Relaxed structures from a DFT study of Al on Ga's site in GaSb (F-43m)

They can include metastable forms and reference structures, such as a clean host or a free molecule. Learned potentials proposed many of the starting structures, and made any amorphous part.

A periodic cell (AlGa26Sb27), relaxed in r2SCAN+rVV10:
54
Lattice="9.157 0 -9.157 0 9.157 -9.157 9.157 9.157 0" pbc="T T T"
Sb 10.683 10.686 -16.787
Sb 13.734 13.735 -16.789
Sb 16.777 16.779 -16.774
Ga 9.159 6.104 -15.254
Ga 12.209 9.163 -15.259
Sb 10.684 7.635 -13.732
Sb 7.63 10.685 -13.735
Sb 13.736 10.684 -13.734
Sb 10.684 13.733 -13.738
Sb 16.789 13.736 -13.732
Sb 13.735 16.79 -13.735
Ga 6.104 6.106 -12.208
Ga 9.156 9.16 -12.208
Ga 15.259 9.158 -12.21
Ga 12.21 12.21 -12.208
Ga 9.163 15.258 -12.211
Sb 10.682 4.58 -10.684
Sb 7.629 7.634 -10.683
Sb 13.735 7.631 -10.682
Sb 4.579 10.685 -10.681
Sb 10.683 10.685 -10.682
Sb 16.785 10.686 -10.685
Sb 7.633 13.736 -10.682
Sb 13.737 13.736 -10.681
Sb 10.698 16.779 -10.691
Ga 6.104 3.054 -9.158
Ga 12.207 3.056 -9.155
Ga 3.06 6.104 -9.153
Ga 9.155 6.107 -9.158
Ga 6.105 9.16 -9.155
Ga 12.208 9.158 -9.156
Ga 9.158 12.211 -9.154
Al 9.155 18.302 -9.158
Sb 7.629 4.58 -7.631
Sb 4.58 7.636 -7.627
Sb 10.682 7.631 -7.63
Sb 7.633 10.684 -7.628
Sb 13.734 10.685 -7.631
Sb 10.684 13.738 -7.629
Ga 6.101 0.004 -6.101
Ga 3.053 3.054 -6.104
Ga 9.156 3.055 -6.105
Ga 6.106 6.107 -6.103
Ga 12.21 6.106 -6.105
Ga 9.157 9.156 -6.102
Ga 6.106 12.211 -6.104
Sb 4.579 4.58 -4.578
Sb 7.633 7.63 -4.574
Sb 10.683 10.684 -4.578
Ga 3.057 0.004 -3.054
Ga 0 3.053 -3.052
Ga 6.105 3.054 -3.05
Ga 3.053 6.105 -3.052
Ga 6.102 6.103 0

A periodic cell (AlGa63Sb64), relaxed in r2SCAN+rVV10:
128
Lattice="-12.2093 0 12.2093 0 12.2093 12.2093 -12.2093 12.2093 0" pbc="T T T"
Ga -6.104 6.104 0.001
Ga -9.15 9.155 0.003
Ga -3.056 0.002 3.055
Ga -6.104 3.052 3.052
Ga -0.001 3.054 3.051
Ga -9.156 6.105 3.053
Ga -3.052 6.105 3.053
Ga -12.207 9.155 3.059
Ga -6.104 9.158 3.053
Sb -4.579 4.579 4.579
Sb -7.63 7.631 4.579
Sb -10.682 10.686 4.581
Sb -13.736 13.736 4.578
Ga -6.104 0.001 6.105
Ga -9.156 3.053 6.105
Ga -3.053 3.053 6.105
Ga -12.208 6.104 6.106
Ga -6.104 6.105 6.105
Ga 0 6.104 6.104
Ga -15.262 9.157 6.106
Ga -9.157 9.157 6.105
Ga -3.051 9.157 6.106
Ga -12.21 12.211 6.106
Ga -6.105 12.209 6.105
Ga -9.157 15.262 6.105
Sb -7.63 4.579 7.631
Sb -10.683 7.631 7.631
Sb -4.578 7.631 7.632
Sb -13.736 10.684 7.632
Sb -7.631 10.683 7.631
Sb -16.788 13.736 7.631
Sb -10.683 13.736 7.632
Sb -13.735 16.788 7.631
Ga -9.153 0.003 9.154
Ga -12.21 3.052 9.156
Ga -6.105 3.052 9.158
Ga -15.261 6.105 9.157
Ga -9.157 6.105 9.157
Ga -3.051 6.105 9.158
Ga -18.313 9.157 9.157
Ga -12.21 9.157 9.157
Ga -6.105 9.156 9.157
Ga -15.262 12.21 9.158
Ga -9.157 12.209 9.157
Ga -3.055 12.209 9.156
Ga -12.209 15.262 9.158
Ga -6.105 15.261 9.157
Ga -9.155 18.313 9.158
Sb -10.685 4.579 10.682
Sb -13.736 7.631 10.683
Sb -7.631 7.631 10.683
Sb -16.787 10.684 10.684
Sb -10.683 10.683 10.683
Sb -4.58 10.682 10.684
Sb -19.84 13.736 10.685
Sb -13.735 13.736 10.684
Sb -7.631 13.735 10.683
Sb -16.787 16.788 10.683
Sb -10.682 16.788 10.684
Sb -13.733 19.84 10.684
Ga -9.159 3.055 12.21
Ga -12.21 6.105 12.209
Ga -6.105 6.104 12.209
Ga -15.262 9.157 12.21
Ga -9.157 9.157 12.209
Ga -3.055 9.154 12.209
Ga -18.313 12.211 12.21
Ga -12.209 12.209 12.21
Ga -6.106 12.209 12.209
Ga -15.261 15.262 12.21
Ga -9.157 15.261 12.21
Ga -3.054 15.262 12.208
Ga -12.208 18.314 12.211
Al -12.211 24.405 12.207
Sb -13.737 4.578 13.734
Sb -16.788 7.631 13.736
Sb -10.684 7.631 13.735
Sb -19.839 10.687 13.738
Sb -13.735 10.683 13.736
Sb -7.632 10.683 13.736
Sb -22.893 13.737 13.735
Sb -16.787 13.736 13.736
Sb -10.683 13.735 13.736
Sb -4.58 13.735 13.734
Sb -19.84 16.788 13.736
Sb -13.735 16.788 13.736
Sb -7.631 16.788 13.736
Sb -16.789 19.838 13.737
Sb -10.682 19.841 13.736
Sb -13.746 22.882 13.748
Ga -9.157 6.105 15.261
Ga -12.209 9.157 15.262
Ga -6.105 9.157 15.262
Ga -21.366 12.214 15.264
Ga -15.261 12.209 15.262
Ga -9.157 12.209 15.262
Ga -18.313 15.262 15.262
Ga -12.209 15.261 15.262
Ga -15.261 18.313 15.262
Sb -13.736 7.631 16.788
Sb -16.787 10.683 16.789
Sb -10.683 10.683 16.788
Sb -19.839 13.738 16.79
Sb -13.735 13.735 16.789
Sb -7.631 13.736 16.788
Sb -22.892 16.788 16.787
Sb -16.788 16.788 16.788
Sb -10.683 16.788 16.788
Sb -19.84 19.839 16.787
Sb -13.737 19.838 16.791
Sb -16.789 22.892 16.789
Ga -9.155 9.157 18.313
Ga -12.21 12.208 18.315
Ga -15.261 15.261 18.314
Ga -18.314 18.314 18.314
Sb -13.734 10.681 19.844
Sb -16.789 13.736 19.839
Sb -10.683 13.735 19.84
Sb -19.839 16.788 19.84
Sb -13.736 16.788 19.84
Sb -22.888 19.836 19.837
Sb -16.788 19.84 19.84
Sb -19.838 22.892 19.839
Ga -24.413 21.361 21.364
Sb -13.739 13.737 22.89
Sb -16.788 16.788 22.892
Sb -19.837 19.839 22.892
Sb -22.878 22.883 22.884

A periodic cell (AlGa26Sb27), relaxed in HSE06:
54
Lattice="9.157 0 -9.157 0 9.157 -9.157 9.157 9.157 0" pbc="T T T"
Sb 10.683 10.686 -16.787
Sb 13.734 13.735 -16.789
Sb 16.777 16.779 -16.774
Ga 9.159 6.104 -15.254
Ga 12.209 9.163 -15.259
Sb 10.684 7.635 -13.732
Sb 7.63 10.685 -13.735
Sb 13.736 10.684 -13.734
Sb 10.684 13.733 -13.738
Sb 16.789 13.736 -13.732
Sb 13.735 16.79 -13.735
Ga 6.104 6.106 -12.208
Ga 9.156 9.16 -12.208
Ga 15.259 9.158 -12.21
Ga 12.21 12.21 -12.208
Ga 9.163 15.258 -12.211
Sb 10.682 4.58 -10.684
Sb 7.629 7.634 -10.683
Sb 13.735 7.631 -10.682
Sb 4.579 10.685 -10.681
Sb 10.683 10.685 -10.682
Sb 16.785 10.686 -10.685
Sb 7.633 13.736 -10.682
Sb 13.737 13.736 -10.681
Sb 10.698 16.779 -10.691
Ga 6.104 3.054 -9.158
Ga 12.207 3.056 -9.155
Ga 3.06 6.104 -9.153
Ga 9.155 6.107 -9.158
Ga 6.105 9.16 -9.155
Ga 12.208 9.158 -9.156
Ga 9.158 12.211 -9.154
Al 9.155 18.302 -9.158
Sb 7.629 4.58 -7.631
Sb 4.58 7.636 -7.627
Sb 10.682 7.631 -7.63
Sb 7.633 10.684 -7.628
Sb 13.734 10.685 -7.631
Sb 10.684 13.738 -7.629
Ga 6.101 0.004 -6.101
Ga 3.053 3.054 -6.104
Ga 9.156 3.055 -6.105
Ga 6.106 6.107 -6.103
Ga 12.21 6.106 -6.105
Ga 9.157 9.156 -6.102
Ga 6.106 12.211 -6.104
Sb 4.579 4.58 -4.578
Sb 7.633 7.63 -4.574
Sb 10.683 10.684 -4.578
Ga 3.057 0.004 -3.054
Ga 0 3.053 -3.052
Ga 6.105 3.054 -3.05
Ga 3.053 6.105 -3.052
Ga 6.102 6.103 0

A periodic cell (AlGa26Sb27), relaxed in DD-RSH-CAM:
54
Lattice="9.157 0 -9.157 0 9.157 -9.157 9.157 9.157 0" pbc="T T T"
Sb 10.674 10.68 -16.795
Sb 13.733 13.735 -16.789
Sb 16.787 16.789 -16.786
Ga 9.157 6.105 -15.258
Ga 12.208 9.163 -15.262
Ga 12.211 15.261 -15.261
Sb 10.684 7.635 -13.736
Sb 7.631 10.687 -13.736
Sb 13.736 10.685 -13.735
Sb 10.682 13.735 -13.738
Sb 16.789 13.736 -13.732
Sb 13.735 16.793 -13.735
Ga 6.105 6.105 -12.209
Ga 12.209 6.105 -12.208
Ga 3.054 9.158 -12.207
Ga 9.157 9.158 -12.208
Ga 15.263 9.159 -12.207
Ga 6.106 12.211 -12.207
Ga 12.211 12.21 -12.208
Ga 9.162 15.259 -12.209
Sb 10.682 4.58 -10.683
Sb 7.63 7.634 -10.682
Sb 13.737 7.634 -10.682
Sb 4.578 10.688 -10.682
Sb 10.683 10.686 -10.682
Sb 16.794 10.68 -10.676
Sb 7.633 13.739 -10.681
Sb 13.738 13.737 -10.681
Sb 10.685 16.789 -10.682
Ga 6.107 3.05 -9.157
Ga 12.206 3.051 -9.154
Ga 3.056 6.104 -9.155
Ga 9.156 6.104 -9.157
Ga 6.105 9.158 -9.155
Ga 12.209 9.156 -9.156
Ga 9.159 12.209 -9.154
Ga 6.104 15.26 -9.154
Al 9.156 18.302 -9.157
Sb 7.63 4.58 -7.631
Sb 4.578 7.635 -7.628
Sb 10.682 7.632 -7.63
Sb 7.631 10.686 -7.629
Sb 13.735 10.685 -7.631
Sb 10.683 13.74 -7.63
Ga 6.105 0 -6.104
Ga 3.053 3.053 -6.104
Ga 9.158 3.051 -6.106
Ga 6.106 6.105 -6.103
Ga 9.157 9.156 -6.102
Ga 6.106 12.21 -6.103
Sb 4.578 4.582 -4.577
Sb 7.632 7.633 -4.575
Sb 10.683 10.685 -4.577
Ga -0.001 3.049 -3.049
